Relaxed structures: B4N3P

In B4N3P, every B atom was replaced by Al or Ga. Each began in the structure of B4N3P, and the atoms and the lattice relaxed within its symmetry.

B4N3P (Amm2), relaxed in vdW-DF-cx (Quantum ESPRESSO):
{"group": "Amm2", "cell": {"a": 2.728, "b": 5.523, "c": 7.796}, "sites": [["B", "2b", 0.5, 0, 0.0032], ["B", "2b", 0.5, 0, 0.4752], ["B", "4d", 0, 0.229, 0.2603], ["N", "2a", 0, 0, 0.128], ["N", "4e", 0.5, 0.2453, 0.3741], ["P", "2a", 0, 0, 0.6249]]}

B4N3P (Amm2), relaxed in vdW-DF2 (SIESTA):
{"group": "Amm2", "cell": {"a": 2.793, "b": 5.641, "c": 7.963}, "sites": [["B", "2b", 0.5, 0, 0.0038], ["B", "2b", 0.5, 0, 0.4771], ["B", "4d", 0, 0.2303, 0.2593], ["N", "2a", 0, 0, 0.1281], ["N", "4e", 0.5, 0.2436, 0.3739], ["P", "2a", 0, 0, 0.6245]]}

Al4N3P (Amm2), relaxed in vdW-DF-cx (Quantum ESPRESSO):
{"group": "Amm2", "cell": {"a": 3.283, "b": 6.672, "c": 9.332}, "sites": [["Al", "2b", 0.5, 0, 0.0006], ["Al", "2b", 0.5, 0, 0.4715], ["Al", "4d", 0, 0.2239, 0.2623], ["N", "2a", 0, 0, 0.1264], ["N", "4e", 0.5, 0.2492, 0.3739], ["P", "2a", 0, 0, 0.6293]]}

Al4N3P (Amm2), relaxed in r2SCAN (VASP):
{"group": "Amm2", "cell": {"a": 3.28, "b": 6.633, "c": 9.271}, "sites": [["Al", "2b", 0.5, 0, 0.0012], ["Al", "2b", 0.5, 0, 0.4723], ["Al", "4d", 0, 0.2251, 0.2621], ["N", "2a", 0, 0, 0.1269], ["N", "4e", 0.5, 0.2485, 0.3737], ["P", "2a", 0, 0, 0.6281]]}

Al4N3P (Amm2), relaxed in vdW-DF2 (SIESTA):
{"group": "Amm2", "cell": {"a": 3.364, "b": 6.793, "c": 9.537}, "sites": [["Al", "2b", 0.5, 0, 0.0016], ["Al", "2b", 0.5, 0, 0.4749], ["Al", "4d", 0, 0.2264, 0.2608], ["N", "2a", 0, 0, 0.1269], ["N", "4e", 0.5, 0.2458, 0.3734], ["P", "2a", 0, 0, 0.6279]]}

Ga4N3P (Amm2), relaxed in PBEsol (VASP):
{"group": "Amm2", "cell": {"a": 3.344, "b": 6.747, "c": 9.492}, "sites": [["Ga", "2b", 0.5, 0, 0.0013], ["Ga", "2b", 0.5, 0, 0.4765], ["Ga", "4d", 0, 0.2287, 0.2601], ["N", "2a", 0, 0, 0.1262], ["N", "4e", 0.5, 0.2499, 0.3743], ["P", "2a", 0, 0, 0.6273]]}
